Relaxed structures: Sn2ZrS3Te3

A uniaxial stress strained Sn2ZrS3Te3 along [11-20]. Positive strain is tensile. Indices refer to the conventional cell of the ordered crystal (P3m1). The atoms and the rest of the lattice relaxed, so that the only stress is the imposed one.

Sn2ZrS3Te3 (P3m1), -0.8% uniaxial strain along [11-20], relaxed in r2SCAN+rVV10 (VASP):
{"group": "Cm", "cell": {"a": 6.708, "b": 3.833, "c": 19.197, "beta": 90.2}, "sites": [["S", "2a", 0.1649, 0.5, 0.6032], ["S", "2a", 0.1687, 0.5, 0.9037], ["S", "2a", 0.3334, 0, 0.7496], ["Sn", "2a", 0.499, 0.5, 0.3429], ["Sn", "2a", 0.4992, 0.5, 0.6767], ["Te", "2a", 0.166, 0.5, 0.2462], ["Te", "2a", 0.3318, 0, 0.4393], ["Te", "2a", 0.3352, 0, 0.0687], ["Zr", "2a", 0.0017, 0, 0.9698]]}

Sn2ZrS3Te3 (P3m1), -0.8% uniaxial strain along [11-20], relaxed in rev-vdW-DF2 (VASP):
{"group": "Cm", "cell": {"a": 6.685, "b": 3.819, "c": 19.019, "beta": 90.24}, "sites": [["S", "2a", 0.1655, 0.5, 0.5989], ["S", "2a", 0.168, 0.5, 0.9023], ["S", "2a", 0.3339, 0, 0.7509], ["Sn", "2a", 0.499, 0.5, 0.3442], ["Sn", "2a", 0.4998, 0.5, 0.6755], ["Te", "2a", 0.1666, 0.5, 0.243], ["Te", "2a", 0.3314, 0, 0.4451], ["Te", "2a", 0.3349, 0, 0.0706], ["Zr", "2a", 0.0009, 0, 0.9695]]}

Sn2ZrS3Te3 (P3m1), +0.8% uniaxial strain along [11-20], relaxed in r2SCAN+rVV10 (VASP):
{"group": "Cm", "cell": {"a": 6.675, "b": 3.894, "c": 19.117, "beta": 90.2}, "sites": [["S", "2a", 0.1678, 0.5, 0.7494], ["S", "2a", 0.3328, 0, 0.6032], ["S", "2a", 0.3331, 0, 0.904], ["Sn", "2a", 0.0001, 0, 0.343], ["Sn", "2a", 0.0004, 0, 0.6766], ["Te", "2a", 0.1663, 0.5, 0.0685], ["Te", "2a", 0.1664, 0.5, 0.4393], ["Te", "2a", 0.3338, 0, 0.2463], ["Zr", "2a", 0.4993, 0.5, 0.9697]]}

Sn2ZrS3Te3 (P3m1), +0.8% uniaxial strain along [11-20], relaxed in rev-vdW-DF2 (VASP):
{"group": "Cm", "cell": {"a": 6.65, "b": 3.881, "c": 18.929, "beta": 90.24}, "sites": [["S", "2a", 0.167, 0.5, 0.7507], ["S", "2a", 0.3319, 0, 0.5986], ["S", "2a", 0.3362, 0, 0.9028], ["Sn", "2a", 0.4977, 0.5, 0.3443], ["Sn", "2a", 0.4994, 0.5, 0.6752], ["Te", "2a", 0.1637, 0.5, 0.4449], ["Te", "2a", 0.1696, 0.5, 0.0707], ["Te", "2a", 0.3319, 0, 0.2433], ["Zr", "2a", 0.0025, 0, 0.9695]]}

Sn2ZrS3Te3 (P3m1), +1.6% uniaxial strain along [11-20], relaxed in r2SCAN+rVV10 (VASP):
{"group": "Cm", "cell": {"a": 6.657, "b": 3.925, "c": 19.075, "beta": 90.42}, "sites": [["S", "2a", 0.1678, 0.5, 0.7492], ["S", "2a", 0.3306, 0, 0.6031], ["S", "2a", 0.3361, 0, 0.9042], ["Sn", "2a", 0.4982, 0.5, 0.343], ["Sn", "2a", 0.4994, 0.5, 0.6765], ["Te", "2a", 0.164, 0.5, 0.4393], ["Te", "2a", 0.1696, 0.5, 0.0686], ["Te", "2a", 0.3324, 0, 0.2464], ["Zr", "2a", 0.0019, 0, 0.9697]]}

Sn2ZrS3Te3 (P3m1), +1.6% uniaxial strain along [11-20], relaxed in rev-vdW-DF2 (VASP):
{"group": "Cm", "cell": {"a": 6.63, "b": 3.912, "c": 18.888, "beta": 90.48}, "sites": [["S", "2a", 0.1676, 0.5, 0.7505], ["S", "2a", 0.3307, 0, 0.5985], ["S", "2a", 0.3379, 0, 0.9029], ["Sn", "2a", 0.4965, 0.5, 0.3444], ["Sn", "2a", 0.4992, 0.5, 0.6751], ["Te", "2a", 0.1617, 0.5, 0.445], ["Te", "2a", 0.1715, 0.5, 0.0707], ["Te", "2a", 0.3311, 0, 0.2434], ["Zr", "2a", 0.0039, 0, 0.9695]]}

Sn2ZrS3Te3 (P3m1), +1.6% uniaxial strain along [11-20], other dimensions held, relaxed in r2SCAN+rVV10 (VASP):
{"group": "Cm", "cell": {"a": 6.692, "b": 3.925, "c": 19.162, "beta": 90.0}, "sites": [["S", "2a", 0.1666, 0.5, 0.2513], ["S", "2a", 0.3321, 0, 0.3965], ["S", "2a", 0.3364, 0, 0.0953], ["Sn", "2a", 0.4989, 0.5, 0.6569], ["Sn", "2a", 0.4995, 0.5, 0.3236], ["Te", "2a", 0.1637, 0.5, 0.5611], ["Te", "2a", 0.1674, 0.5, 0.932], ["Te", "2a", 0.3341, 0, 0.753], ["Zr", "2a", 0.0014, 0, 0.0303]]}

Sn2ZrS3Te3 (P3m1), +1.6% uniaxial strain along [11-20], other dimensions held, relaxed in rev-vdW-DF2 (VASP):
{"group": "Cm", "cell": {"a": 6.669, "b": 3.912, "c": 18.971, "beta": 90.0}, "sites": [["S", "2a", 0.1662, 0.5, 0.2501], ["S", "2a", 0.3325, 0, 0.4011], ["S", "2a", 0.337, 0, 0.0964], ["Sn", "2a", 0.4984, 0.5, 0.6555], ["Sn", "2a", 0.4993, 0.5, 0.3251], ["Te", "2a", 0.1629, 0.5, 0.5556], ["Te", "2a", 0.1678, 0.5, 0.9298], ["Te", "2a", 0.3337, 0, 0.7558], ["Zr", "2a", 0.0022, 0, 0.0304]]}
